Relaxed structures: TiCo3

In TiCo3, one Ti atom in 8 was replaced by Zr or Hf. All runs used one cell of 32 atoms, in which the atoms and the lattice relaxed.

Zr substituting for Ti in TiCo3 (Pm-3m), 1 in 8, spin-polarized, relaxed in r2SCAN (doubtful):
{"group": "Pm-3m", "cell": {"a": 7.214}, "sites": [["Co", "12i", 0, 0.2565, 0.2565], ["Co", "12j", 0.2511, 0.2511, 0.5], ["Ti", "1b", 0.5, 0.5, 0.5], ["Ti", "3c", 0, 0.5, 0.5], ["Ti", "3d", 0, 0, 0.5], ["Zr", "1a", 0, 0, 0]]}

Zr substituting for Ti in TiCo3 (Pm-3m), 1 in 8, spin-polarized, relaxed in PBEsol (doubtful: the cells may be in different spin or electronic states, so their differences needn't come from the stated change):
{"group": "Pm-3m", "cell": {"a": 7.128}, "sites": [["Co", "12i", 0, 0.2562, 0.2562], ["Co", "12j", 0.2506, 0.2506, 0.5], ["Ti", "1b", 0.5, 0.5, 0.5], ["Ti", "3c", 0, 0.5, 0.5], ["Ti", "3d", 0, 0, 0.5], ["Zr", "1a", 0, 0, 0]]}

Hf substituting for Ti in TiCo3 (Pm-3m), 1 in 8, spin-polarized, relaxed in r2SCAN (doubtful):
{"group": "Pm-3m", "cell": {"a": 7.208}, "sites": [["Co", "12i", 0, 0.2556, 0.2556], ["Co", "12j", 0.2509, 0.2509, 0.5], ["Hf", "1a", 0, 0, 0], ["Ti", "1b", 0.5, 0.5, 0.5], ["Ti", "3c", 0, 0.5, 0.5], ["Ti", "3d", 0, 0, 0.5]]}

Hf substituting for Ti in TiCo3 (Pm-3m), 1 in 8, spin-polarized, relaxed in PBEsol (doubtful: the cells may be in different spin or electronic states, so their differences needn't come from the stated change):
{"group": "Pm-3m", "cell": {"a": 7.127}, "sites": [["Co", "12i", 0, 0.2555, 0.2555], ["Co", "12j", 0.2505, 0.2505, 0.5], ["Hf", "1a", 0, 0, 0], ["Ti", "1b", 0.5, 0.5, 0.5], ["Ti", "3c", 0, 0.5, 0.5], ["Ti", "3d", 0, 0, 0.5]]}
